Relaxed structures: In3Al3P2Sb4

One point defect at a time was put into In3Al3P2Sb4: P vacancy (site 2 of 2); Al-on-In antisite (site 1 of 3). The perfect cell has 36 atoms. Its lattice was held, and the atoms relaxed.

In3Al3P2Sb4 (P3m1), relaxed in PBEsol+D3(BJ) (SIESTA):
{"group": "P3m1", "cell": {"a": 4.313, "c": 21.054}, "sites": [["Al", "1a", 0, 0, 0.0021], ["Al", "1c", "2/3", "1/3", 0.1704], ["Al", "1c", "2/3", "1/3", 0.6792], ["In", "1a", 0, 0, 0.5051], ["In", "1b", "1/3", "2/3", 0.3173], ["In", "1b", "1/3", "2/3", 0.8269], ["P", "1c", "2/3", "1/3", 0.2824], ["P", "1c", "2/3", "1/3", 0.7909], ["Sb", "1a", 0, 0, 0.128], ["Sb", "1a", 0, 0, 0.6371], ["Sb", "1b", "1/3", "2/3", 0.4505], ["Sb", "1b", "1/3", "2/3", 0.9601]]}

A neutral P vacancy (site 2 of 2) in In3Al3P2Sb4 (P3m1), 36-atom cell, relaxed in r2SCAN (VASP):
{"group": "P31m", "cell": {"a": 7.54, "c": 21.257}, "sites": [["Al", "1a", 0, 0, 0.1686], ["Al", "1a", 0, 0, 0.7084], ["Al", "2b", "1/3", "2/3", 0.169], ["Al", "2b", "1/3", "2/3", 0.6801], ["Al", "3c", 0, 0.6657, 0.9976], ["In", "3c", 0, 0.3157, 0.818], ["In", "3c", 0, 0.3338, 0.3188], ["In", "3c", 0, 0.6745, 0.51], ["P", "1a", 0, 0, 0.281], ["P", "2b", "1/3", "2/3", 0.2809], ["P", "2b", "1/3", "2/3", 0.79], ["Sb", "3c", 0, 0.3296, 0.9542], ["Sb", "3c", 0, 0.3388, 0.4536], ["Sb", "3c", 0, 0.6658, 0.125], ["Sb", "3c", 0, 0.6805, 0.6433]]}

A neutral P vacancy (site 2 of 2) in In3Al3P2Sb4 (P3m1), 36-atom cell, relaxed in PBEsol (Quantum ESPRESSO):
{"group": "P31m", "cell": {"a": 7.506, "c": 21.158}, "sites": [["Al", "1a", 0, 0, 0.1682], ["Al", "1a", 0, 0, 0.7121], ["Al", "2b", "1/3", "2/3", 0.1686], ["Al", "2b", "1/3", "2/3", 0.6799], ["Al", "3c", 0, 0.6656, 0.997], ["In", "3c", 0, 0.3127, 0.8171], ["In", "3c", 0, 0.3339, 0.3189], ["In", "3c", 0, 0.6762, 0.5107], ["P", "1a", 0, 0, 0.2813], ["P", "2b", "1/3", "2/3", 0.2812], ["P", "2b", "1/3", "2/3", 0.7904], ["Sb", "3c", 0, 0.3295, 0.9532], ["Sb", "3c", 0, 0.3402, 0.4538], ["Sb", "3c", 0, 0.6657, 0.1245], ["Sb", "3c", 0, 0.6837, 0.6441]]}

A neutral P vacancy (site 2 of 2) in In3Al3P2Sb4 (P3m1), 36-atom cell, relaxed in PBEsol+D3(BJ) (SIESTA):
{"group": "P31m", "cell": {"a": 7.47, "c": 21.054}, "sites": [["Al", "1a", 0, 0, 0.2842], ["Al", "1a", 0, 0, 0.8323], ["Al", "2b", "1/3", "2/3", 0.3203], ["Al", "2b", "1/3", "2/3", 0.8319], ["Al", "3c", 0, 0.3345, 0.0036], ["In", "3c", 0, 0.3229, 0.4885], ["In", "3c", 0, 0.6661, 0.6809], ["In", "3c", 0, 0.6925, 0.1837], ["P", "1a", 0, 0, 0.7187], ["P", "2b", "1/3", "2/3", 0.2092], ["P", "2b", "1/3", "2/3", 0.7188], ["Sb", "3c", 0, 0.3136, 0.3551], ["Sb", "3c", 0, 0.3344, 0.876], ["Sb", "3c", 0, 0.659, 0.5461], ["Sb", "3c", 0, 0.6706, 0.0477]]}

A neutral Al-on-In antisite (site 1 of 3) in In3Al3P2Sb4 (P3m1), 36-atom cell, relaxed in r2SCAN (VASP):
{"group": "P31m", "cell": {"a": 7.54, "c": 21.257}, "sites": [["Al", "1a", 0, 0, 0.3157], ["Al", "3c", 0, 0.3342, 0.0032], ["Al", "3c", 0, 0.6664, 0.6785], ["Al", "3c", 0, 0.6703, 0.1727], ["In", "1a", 0, 0, 0.827], ["In", "2b", "1/3", "2/3", 0.3185], ["In", "2b", "1/3", "2/3", 0.8268], ["In", "3c", 0, 0.3273, 0.5028], ["P", "3c", 0, 0.6665, 0.7896], ["P", "3c", 0, 0.6839, 0.2842], ["Sb", "1a", 0, 0, 0.4434], ["Sb", "1a", 0, 0, 0.9611], ["Sb", "2b", "1/3", "2/3", 0.4516], ["Sb", "2b", "1/3", "2/3", 0.9605], ["Sb", "3c", 0, 0.3323, 0.6356], ["Sb", "3c", 0, 0.3358, 0.1294]]}

A neutral Al-on-In antisite (site 1 of 3) in In3Al3P2Sb4 (P3m1), 36-atom cell, relaxed in PBEsol (Quantum ESPRESSO):
{"group": "P31m", "cell": {"a": 7.506, "c": 21.158}, "sites": [["Al", "1a", 0, 0, 0.3154], ["Al", "3c", 0, 0.3342, 0.0031], ["Al", "3c", 0, 0.6663, 0.6785], ["Al", "3c", 0, 0.6701, 0.1726], ["In", "1a", 0, 0, 0.8269], ["In", "2b", "1/3", "2/3", 0.318], ["In", "2b", "1/3", "2/3", 0.8267], ["In", "3c", 0, 0.3273, 0.503], ["P", "3c", 0, 0.6665, 0.7901], ["P", "3c", 0, 0.6828, 0.2846], ["Sb", "1a", 0, 0, 0.4432], ["Sb", "1a", 0, 0, 0.961], ["Sb", "2b", "1/3", "2/3", 0.4512], ["Sb", "2b", "1/3", "2/3", 0.9604], ["Sb", "3c", 0, 0.3323, 0.6356], ["Sb", "3c", 0, 0.3358, 0.1293]]}

A neutral Al-on-In antisite (site 1 of 3) in In3Al3P2Sb4 (P3m1), 36-atom cell, relaxed in PBEsol+D3(BJ) (SIESTA):
{"group": "P31m", "cell": {"a": 7.47, "c": 21.054}, "sites": [["Al", "1a", 0, 0, 0.6845], ["Al", "3c", 0, 0.3299, 0.8275], ["Al", "3c", 0, 0.3337, 0.3218], ["Al", "3c", 0, 0.6658, 0.9969], ["In", "1a", 0, 0, 0.1729], ["In", "2b", "1/3", "2/3", 0.1731], ["In", "2b", "1/3", "2/3", 0.6823], ["In", "3c", 0, 0.6729, 0.4968], ["P", "3c", 0, 0.3171, 0.7151], ["P", "3c", 0, 0.3335, 0.2098], ["Sb", "1a", 0, 0, 0.039], ["Sb", "1a", 0, 0, 0.5571], ["Sb", "2b", "1/3", "2/3", 0.0397], ["Sb", "2b", "1/3", "2/3", 0.5491], ["Sb", "3c", 0, 0.6642, 0.8707], ["Sb", "3c", 0, 0.6676, 0.3643]]}
